Relaxed structures: RhIn5

One point defect at a time was put into RhIn5: In vacancy (site 1 of 4); N interstitial. The perfect cell has 24 atoms. Its lattice was held, and the atoms relaxed.

A neutral In vacancy (site 1 of 4) in RhIn5 (Pmma), 24-atom cell, relaxed in r2SCAN:
{"group": "C2/m", "cell": {"a": 14.839, "b": 8.248, "c": 8.891, "beta": 90.0}, "sites": [["In", "2b", 0, 0.5, 0], ["In", "2c", 0, 0, 0.5], ["In", "2d", 0, 0.5, 0.5], ["In", "4i", 0.2097, 0.5, 0.7306], ["In", "4i", 0.2173, 0, 0.778], ["In", "8j", 0.0366, 0.23, 0.7651], ["In", "8j", 0.1521, 0.2303, 0.0562], ["In", "8j", 0.1562, 0.2556, 0.4452], ["Rh", "4i", 0.1001, 0.5, 0.2481], ["Rh", "4i", 0.1054, 0, 0.2615]]}

A neutral In vacancy (site 1 of 4) in RhIn5 (Pmma), 24-atom cell, relaxed in PBEsol:
{"group": "C2/m", "cell": {"a": 14.778, "b": 8.131, "c": 8.842, "beta": 90.0}, "sites": [["In", "2b", 0, 0.5, 0], ["In", "2c", 0, 0, 0.5], ["In", "2d", 0, 0.5, 0.5], ["In", "4i", 0.2075, 0.5, 0.7384], ["In", "4i", 0.2156, 0, 0.7669], ["In", "8j", 0.0358, 0.2288, 0.7672], ["In", "8j", 0.1535, 0.2321, 0.0554], ["In", "8j", 0.1566, 0.2544, 0.4465], ["Rh", "4i", 0.1001, 0.5, 0.2483], ["Rh", "4i", 0.1056, 0, 0.2606]]}

A neutral N interstitial in RhIn5 (Pmma), 24-atom cell, relaxed in r2SCAN:
25
Lattice="0 8.2475 0 0 -4.1238 -7.4193 -8.8908 0 0" pbc="T T T"
In -2.226 -2.144 -6.848
In -2.253 1.979 -6.802
Rh -6.7 -0.125 -5.974
Rh -6.7 4.084 -5.974
In -4.93 -2.144 -5.23
In -8.468 -2.144 -5.132
In -8.412 1.979 -5.062
In -5.036 1.979 -5.101
In -2.278 -0.077 -4.282
In -2.278 4.036 -4.282
In -6.665 -0.264 -3.242
In -6.665 4.223 -3.242
In -3.983 1.979 -2.382
In -0.572 1.979 -2.379
In -3.748 6.103 -2.42
N -5.908 6.103 -2.28
In -0.548 6.103 -2.311
Rh -2.275 -0.043 -1.516
Rh -2.275 4.001 -1.516
In -6.708 1.979 -0.872
In -6.837 6.103 -0.344
In -0.038 4.007 -0.056
In -0.038 8.199 -0.056
In -4.463 4.019 -0.023
In -4.463 8.187 -0.023

A neutral N interstitial in RhIn5 (Pmma), 24-atom cell, relaxed in PBEsol:
25
Lattice="0 8.1311 0 0 -4.0655 -7.3889 -8.8423 0 0" pbc="T T T"
In -2.229 -2.114 -6.815
In -2.241 1.951 -6.795
Rh -6.664 -0.132 -5.951
Rh -6.664 4.035 -5.951
In -4.9 -2.114 -5.176
In -8.426 -2.114 -5.092
In -5.002 1.951 -5.075
In -8.364 1.951 -5.047
In -2.248 -0.071 -4.288
In -2.248 3.974 -4.288
In -6.651 -0.219 -3.211
In -6.651 4.121 -3.211
In -3.967 1.951 -2.381
In -0.547 1.951 -2.376
In -3.729 6.017 -2.42
N -5.885 6.017 -2.29
In -0.534 6.017 -2.306
Rh -2.256 -0.036 -1.512
Rh -2.256 3.939 -1.512
In -6.666 1.951 -0.825
In -6.793 6.017 -0.351
In -0.043 3.947 -0.045
In -4.445 3.969 -0.034
In -4.445 8.065 -0.034
In -0.043 8.087 -0.045
